Relaxed structures: WSSe

One point defect at a time was put into WSSe: S vacancy (site 1 of 4); S vacancy (site 2 of 4); W vacancy (next to 2 S and 4 Se). The perfect cell has 24 atoms. Its lattice was held, and the atoms relaxed.

WSSe (Pm), relaxed in r2SCAN+D3(BJ) (VASP):
{"group": "Pm", "cell": {"a": 5.595, "b": 3.232, "c": 12.788, "beta": 90.41}, "sites": [["S", "1a", 0.3355, 0, 0.6254], ["S", "1a", 0.3392, 0, 0.8671], ["S", "1b", 0.1608, 0.5, 0.1294], ["S", "1b", 0.8359, 0.5, 0.628], ["Se", "1a", 0.6593, 0, 0.1167], ["Se", "1a", 0.6642, 0, 0.3802], ["Se", "1b", 0.1646, 0.5, 0.3827], ["Se", "1b", 0.8406, 0.5, 0.8797], ["W", "1a", 0.3258, 0, 0.2489], ["W", "1a", 0.668, 0, 0.7468], ["W", "1b", 0.1741, 0.5, 0.7465], ["W", "1b", 0.832, 0.5, 0.2486]]}

WSSe (Pm), relaxed in rev-vdW-DF2 (VASP):
{"group": "Pm", "cell": {"a": 5.599, "b": 3.235, "c": 12.802, "beta": 90.45}, "sites": [["S", "1a", 0.3355, 0, 0.6243], ["S", "1a", 0.3396, 0, 0.8681], ["S", "1b", 0.1604, 0.5, 0.1281], ["S", "1b", 0.836, 0.5, 0.6268], ["Se", "1a", 0.6587, 0, 0.1151], ["Se", "1a", 0.6641, 0, 0.3817], ["Se", "1b", 0.1647, 0.5, 0.3842], ["Se", "1b", 0.8412, 0.5, 0.8811], ["W", "1a", 0.3256, 0, 0.2488], ["W", "1a", 0.6683, 0, 0.7467], ["W", "1b", 0.1743, 0.5, 0.7465], ["W", "1b", 0.8317, 0.5, 0.2486]]}

WSSe (Pm), relaxed in LDA (SIESTA):
{"group": "Pm", "cell": {"a": 5.537, "b": 3.201, "c": 12.442, "beta": 90.57}, "sites": [["S", "1a", 0.3357, 0, 0.6206], ["S", "1a", 0.3407, 0, 0.8699], ["S", "1b", 0.1593, 0.5, 0.126], ["S", "1b", 0.8357, 0.5, 0.6235], ["Se", "1a", 0.6572, 0, 0.111], ["Se", "1a", 0.6645, 0, 0.3862], ["Se", "1b", 0.1646, 0.5, 0.389], ["Se", "1b", 0.8426, 0.5, 0.8847], ["W", "1a", 0.3244, 0, 0.249], ["W", "1a", 0.6683, 0, 0.7458], ["W", "1b", 0.1754, 0.5, 0.7456], ["W", "1b", 0.8316, 0.5, 0.2488]]}

A neutral S vacancy (site 1 of 4) in WSSe (Pm), 24-atom cell, relaxed in r2SCAN+D3(BJ) (VASP):
23
Lattice="-5.5954 3.2324 -0.0193 5.5954 3.2324 0.0193 -0.0467 -3.2324 -12.788" pbc="T T T"
Se -3.724 -0.001 -11.298
Se 1.871 0.001 -11.279
S -0.936 -1.616 -11.126
S -0.936 1.616 -11.124
W 0.911 -1.616 -9.597
W -1.853 0 -9.599
W 3.743 0 -9.579
W 0.91 1.616 -9.593
Se 1.854 -0.002 -7.909
Se -0.945 1.616 -7.885
Se 4.654 1.616 -7.866
Se 1.854 3.235 -7.909
S -1.896 0.01 -4.798
S 0.887 1.616 -4.753
S -1.896 3.223 -4.798
W -0.992 1.616 -3.255
W -3.777 3.189 -3.26
W -0.947 4.849 -3.256
W 1.819 3.275 -3.241
S 3.67 3.203 -1.712
S -1.925 3.262 -1.732
Se 0.912 1.616 -1.56
Se 0.878 4.849 -1.536

A neutral S vacancy (site 1 of 4) in WSSe (Pm), 24-atom cell, relaxed in rev-vdW-DF2 (VASP):
23
Lattice="-5.5988 3.2347 -0.0214 5.5988 3.2347 0.0214 -0.0514 -3.2347 -12.8021" pbc="T T T"
Se -3.728 -0.001 -11.334
Se 1.871 0.001 -11.313
S -0.938 -1.617 -11.156
S -0.938 1.617 -11.154
W 0.909 -1.617 -9.609
W -1.856 0 -9.612
W 3.743 0 -9.591
W 0.909 1.617 -9.605
Se 1.852 -0.002 -7.898
Se -0.948 1.617 -7.877
Se 4.654 1.617 -7.855
Se 1.852 3.237 -7.898
S -1.899 0.009 -4.818
S 0.885 1.617 -4.772
S -1.899 3.225 -4.818
W -0.996 1.617 -3.26
W -3.784 3.188 -3.267
W -0.945 4.852 -3.262
W 1.815 3.281 -3.246
S 3.669 3.204 -1.702
S -1.93 3.265 -1.723
Se 0.91 1.617 -1.546
Se 0.875 4.852 -1.512

A neutral S vacancy (site 1 of 4) in WSSe (Pm), 24-atom cell, relaxed in LDA (SIESTA):
23
Lattice="-5.537 3.2011 -0.0268 5.537 3.2011 0.0268 -0.0644 -3.2011 -12.4417" pbc="T T T"
Se -3.689 -0.001 -11.077
Se 1.848 0.001 -11.05
S -0.933 -1.601 -10.876
S -0.933 1.601 -10.875
W 0.891 -1.601 -9.343
W -1.838 0 -9.348
W 3.699 0 -9.322
W 0.89 1.601 -9.339
Se 1.823 -0.002 -7.627
Se -0.944 1.601 -7.601
Se 4.596 1.601 -7.577
Se 1.823 3.203 -7.627
S -1.887 0.01 -4.723
S 0.872 1.601 -4.668
S -1.887 3.191 -4.723
W -0.997 1.601 -3.175
W -3.746 3.152 -3.187
W 1.791 3.25 -3.16
W -0.943 4.802 -3.181
S -1.918 3.236 -1.653
S 3.619 3.166 -1.626
Se 0.89 1.601 -1.454
Se 0.855 4.802 -1.421

A neutral S vacancy (site 2 of 4) in WSSe (Pm), 24-atom cell, relaxed in r2SCAN+D3(BJ) (VASP):
23
Lattice="-5.5954 3.2324 -0.0193 5.5954 3.2324 0.0193 -0.0467 -3.2324 -12.788" pbc="T T T"
Se -3.711 0.003 -11.306
Se 1.884 -0.003 -11.287
S -0.914 -1.616 -11.131
W 0.928 -1.616 -9.62
W 3.797 -0.058 -9.592
W -1.799 0.058 -9.612
W 0.849 1.616 -9.607
Se 1.884 0.026 -7.954
Se 1.884 3.206 -7.954
Se -0.933 1.616 -7.86
Se 4.636 1.616 -7.91
S -1.914 0 -4.79
S -4.713 1.616 -4.767
S -1.914 3.232 -4.79
S 0.884 1.616 -4.746
W -1.003 1.616 -3.238
W -3.769 3.232 -3.242
W 1.826 3.233 -3.223
W -1.005 4.849 -3.239
S -1.922 3.233 -1.701
S 3.673 3.232 -1.682
Se 0.868 1.616 -1.526
Se 0.863 4.849 -1.527

A neutral S vacancy (site 2 of 4) in WSSe (Pm), 24-atom cell, relaxed in rev-vdW-DF2 (VASP):
23
Lattice="-5.5988 3.2347 -0.0214 5.5988 3.2347 0.0214 -0.0514 -3.2347 -12.8021" pbc="T T T"
Se -3.714 0.002 -11.339
Se 1.885 -0.002 -11.318
S -0.916 -1.617 -11.158
W 0.927 -1.617 -9.631
W 3.799 -0.062 -9.603
W -1.799 0.062 -9.624
W 0.843 1.617 -9.618
Se 1.882 0.027 -7.945
Se 4.636 1.617 -7.9
Se 1.882 3.208 -7.945
Se -0.936 1.617 -7.843
S -1.917 0 -4.812
S -4.718 1.617 -4.791
S 0.882 1.617 -4.768
S -1.917 3.234 -4.812
W -1.006 1.617 -3.244
W -3.774 3.234 -3.25
W 1.824 3.235 -3.229
W -1.008 4.852 -3.246
S -1.926 3.235 -1.692
S 3.672 3.235 -1.671
Se 0.865 1.617 -1.51
Se 0.86 4.852 -1.511

A neutral S vacancy (site 2 of 4) in WSSe (Pm), 24-atom cell, relaxed in LDA (SIESTA):
23
Lattice="-5.537 3.2011 -0.0268 5.537 3.2011 0.0268 -0.0644 -3.2011 -12.4417" pbc="T T T"
Se -3.675 0 -11.067
Se 1.862 0 -11.04
S -0.914 -1.601 -10.862
W 0.908 -1.601 -9.354
W 3.759 -0.066 -9.32
W -1.778 0.066 -9.346
W 0.817 1.601 -9.338
Se 1.852 0.027 -7.662
Se 1.852 3.175 -7.662
Se -0.934 1.601 -7.552
Se 4.578 1.601 -7.611
S -1.903 0 -4.732
S -4.67 1.601 -4.709
S 0.87 1.601 -4.68
S -1.903 3.201 -4.732
W -1.005 1.601 -3.173
W -3.737 3.201 -3.182
W 1.8 3.201 -3.155
W -1.007 4.802 -3.174
S -1.913 3.2 -1.634
S 3.624 3.202 -1.607
Se 0.846 1.601 -1.428
Se 0.841 4.802 -1.431

A neutral W vacancy (next to 2 S and 4 Se) in WSSe (Pm), 24-atom cell, relaxed in r2SCAN+D3(BJ) (VASP):
23
Lattice="-5.5954 3.2324 -0.0193 5.5954 3.2324 0.0193 -0.0467 -3.2324 -12.788" pbc="T T T"
Se -3.964 0 -11.476
Se 1.818 0 -11.247
S -1.044 -1.538 -10.998
S -1.044 1.538 -10.998
W 3.8 0 -9.668
W 0.915 -1.72 -9.603
W 0.915 1.72 -9.603
Se -3.323 0 -8.215
Se 1.866 0 -7.999
Se 4.815 1.398 -7.78
Se -0.78 1.834 -7.8
S -1.921 0 -4.793
S -4.721 1.617 -4.767
S -1.935 3.232 -4.783
S 0.874 1.615 -4.748
W -1.017 1.617 -3.239
W -3.785 3.232 -3.237
W 1.818 3.232 -3.229
W -1.017 4.848 -3.239
S -1.935 3.232 -1.699
S 3.661 3.232 -1.68
Se 0.852 1.623 -1.53
Se 0.852 4.842 -1.53

A neutral W vacancy (next to 2 S and 4 Se) in WSSe (Pm), 24-atom cell, relaxed in rev-vdW-DF2 (VASP):
23
Lattice="-5.5988 3.2347 -0.0214 5.5988 3.2347 0.0214 -0.0514 -3.2347 -12.8021" pbc="T T T"
Se -3.954 0 -11.506
Se 1.82 0 -11.287
S -1.044 -1.53 -11.025
S -1.044 1.53 -11.025
W 3.794 0 -9.679
W 0.918 -1.712 -9.618
W 0.918 1.712 -9.618
Se -3.315 0 -8.208
Se 1.869 0 -7.986
Se 4.807 1.408 -7.771
Se -0.792 1.827 -7.792
S -1.925 0 -4.812
S -4.728 1.618 -4.789
S 0.871 1.616 -4.768
S -1.94 3.235 -4.802
W -1.021 1.618 -3.243
W -3.792 3.235 -3.242
W 1.815 3.235 -3.232
W -1.021 4.851 -3.243
S -1.941 3.235 -1.688
S 3.659 3.235 -1.666
Se 0.847 1.624 -1.512
Se 0.847 4.845 -1.512

A neutral W vacancy (next to 2 S and 4 Se) in WSSe (Pm), 24-atom cell, relaxed in LDA (SIESTA):
23
Lattice="-5.537 3.2011 -0.0268 5.537 3.2011 0.0268 -0.0644 -3.2011 -12.4417" pbc="T T T"
Se -3.88 0 -11.219
Se 1.813 0 -11.015
S -1.033 -1.499 -10.738
S -1.033 1.499 -10.738
W 3.772 0 -9.401
W 0.897 -1.693 -9.346
W 0.897 1.693 -9.346
Se -3.284 0 -7.917
Se 1.854 0 -7.712
Se 4.745 1.425 -7.488
Se -0.792 1.776 -7.515
S -1.917 0 -4.727
S -4.685 1.602 -4.701
S 0.852 1.599 -4.674
S -1.936 3.201 -4.715
W -1.027 1.602 -3.167
W -3.762 3.201 -3.165
W 1.785 3.201 -3.153
W -1.027 4.801 -3.167
S -1.934 3.201 -1.623
S 3.603 3.201 -1.596
Se 0.819 1.608 -1.424
Se 0.819 4.794 -1.424
